Relaxed structures: PbZrO3

In PbZrO3, every Zr atom was replaced by Ti or Hf. Each began in the structure of PbZrO3, and the atoms and the lattice relaxed within its symmetry.

PbHfO3 (Pm-3m), unstable to distortion according to a learned potential, relaxed in PBE (VASP):
{"group": "Pm-3m", "cell": {"a": 4.153}, "sites": [["Hf", "1a", 0, 0, 0], ["O", "3d", 0, 0, 0.5], ["Pb", "1b", 0.5, 0.5, 0.5]]}

PbTiO3 (Pm-3m), held on the lattice of PbZrO3, relaxed in PBE (VASP):
{"group": "Pm-3m", "cell": {"a": 4.187}, "sites": [["O", "3d", 0, 0, 0.5], ["Pb", "1b", 0.5, 0.5, 0.5], ["Ti", "1a", 0, 0, 0]]}
